Trigonal Cs3Rb2CuBiSb from first principles

Cs3Rb2CuBiSb was built from Cs3Rb2CuSb2 (R-3m) by replacing 50% of the Sb by Bi in an ordered pattern.

HSE06: hybrid DFT (VASP), gave the structure
r2SCAN: meta-GGA DFT (VASP), relaxed for itself
PET-OMat-S: machine-learned potential, relaxed for itself

Computing times, on virtual CPUs of a shared Intel Xeon server
Method | k-points | One run
HSE06 (VASP) | 2×2×2 | not given
r2SCAN (VASP) | 5×5×5 | not given
r2SCAN+D3(BJ) (GPAW) | 5×5×5 | 20 min on 6 CPUs
HLE17 (VASP) | 5×5×5 | not given
PBE0 (VASP) | 3×3×3 | not given
PET-OMat-S | n/a | under 1 s on 1 CPU
One run is the wall time to compute the 8-atom cell from scratch, at fixed geometry with those k-points, plus any analysis of its bands, orbitals and charges, which differs between methods. Semilocal runs correct the energies, forces and stresses of HSE06 (VASP) for a coarse k-mesh, and a single run's time leaves them out.

Spin-orbit coupling is left out of the properties listed below, though the crystal holds Bi and Sb. The HSE06 k-mesh is coarse, which can put its gap about 0.1 eV off.

The crystal is trigonal (R3m). Its primitive cell in JSON:
{"lattice_angstrom": [[-3.2066, 5.554, 0.0], [3.2066, 5.554, 0.0], [-3.2066, -1.8513, -9.8482]], "species": ["Cu", "Rb", "Rb", "Bi", "Sb", "Cs", "Cs", "Cs"], "fractional": [[0.502, 0.996, 0.494], [0.2833, 0.4333, 0.15], [0.7147, 0.5706, 0.8559], [0.4137, 0.1726, 0.7589], [0.5871, 0.8259, 0.2388], [0.9991, 0.0018, 0.0026], [0.1397, 0.7206, 0.5809], [0.8603, 0.2793, 0.419]]}

Property | HSE06 | r2SCAN | PET-OMat-S
Band gap (eV) | 1.25 | 1.15 | n/a
Formation energy (eV/atom) | −0.397 | −0.467 | −0.318
Volume per atom (Å³) | 43.85 | 43.33 | 44.83
Bulk modulus (GPa) | 13 | 14 | 12

In HSE06 the gap is indirect. Local-orbital BLYP in the program SIESTA disagrees on the band gap, giving 0.40 eV. PBE0 typically makes a semiconductor's gap 0.5 eV too wide. The hybrid PBE0 in the program VASP disagrees on the band gap, giving 1.85 eV.

At 0 K, PBEsol in the program VASP finds no imaginary vibration at the zone centre.